Relaxed structures: Ti3Ta3Al2C4

In Ti3Ta3Al2C4, one Ta atom in 12 (6-fold site) was replaced by Zr, Nb or Mo. All runs used one cell of 48 atoms, in which the atoms and the lattice relaxed.

Zr substituting for Ta (6-fold site) in Ti3Ta3Al2C4 (P-3m1), 1 in 12, relaxed in PBEsol:
{"group": "P-3m1", "cell": {"a": 6.173, "c": 18.64}, "sites": [["Al", "2c", 0, 0, 0.2511], ["Al", "6i", 0.0015, 0.5008, 0.7492], ["C", "2d", "1/3", "2/3", 0.5713], ["C", "2d", "1/3", "2/3", 0.9323], ["C", "6i", 0.1667, 0.3335, 0.0677], ["C", "6i", 0.1696, 0.3392, 0.4268], ["Ta", "2d", "1/3", "2/3", 0.131], ["Ta", "3f", 0, 0.5, 0.5], ["Ta", "6i", 0.1666, 0.3332, 0.8692], ["Ti", "1a", 0, 0, 0], ["Ti", "2d", "1/3", "2/3", 0.3684], ["Ti", "3e", 0, 0.5, 0], ["Ti", "6i", 0.1673, 0.3345, 0.63], ["Zr", "1b", 0, 0, 0.5]]}

Nb substituting for Ta (6-fold site) in Ti3Ta3Al2C4 (P-3m1), 1 in 12, relaxed in PBEsol:
{"group": "P-3m1", "cell": {"a": 6.156, "c": 18.62}, "sites": [["Al", "2c", 0, 0, 0.2515], ["Al", "6i", 0.0004, 0.5002, 0.7486], ["C", "2d", "1/3", "2/3", 0.5714], ["C", "2d", "1/3", "2/3", 0.9322], ["C", "6i", 0.1667, 0.3334, 0.0678], ["C", "6i", 0.1673, 0.3345, 0.4282], ["Nb", "1b", 0, 0, 0.5], ["Ta", "2d", "1/3", "2/3", 0.1313], ["Ta", "3f", 0, 0.5, 0.5], ["Ta", "6i", 0.1667, 0.3333, 0.8688], ["Ti", "1a", 0, 0, 0], ["Ti", "2d", "1/3", "2/3", 0.3702], ["Ti", "3e", 0, 0.5, 0], ["Ti", "6i", 0.1666, 0.3331, 0.6295]]}

Mo substituting for Ta (6-fold site) in Ti3Ta3Al2C4 (P-3m1), 1 in 12, relaxed in PBEsol:
{"group": "P-3m1", "cell": {"a": 6.15, "c": 18.585}, "sites": [["Al", "2c", 0, 0, 0.252], ["Al", "6i", 0.0001, 0.5, 0.748], ["C", "2d", "1/3", "2/3", 0.5712], ["C", "2d", "1/3", "2/3", 0.9321], ["C", "6i", 0.1662, 0.3324, 0.4292], ["C", "6i", 0.1666, 0.3333, 0.0679], ["Mo", "1b", 0, 0, 0.5], ["Ta", "2d", "1/3", "2/3", 0.1316], ["Ta", "3f", 0, 0.5, 0.5], ["Ta", "6i", 0.1667, 0.3334, 0.8684], ["Ti", "1a", 0, 0, 0], ["Ti", "2d", "1/3", "2/3", 0.3716], ["Ti", "3e", 0, 0.5, 0], ["Ti", "6i", 0.1659, 0.3319, 0.6286]]}
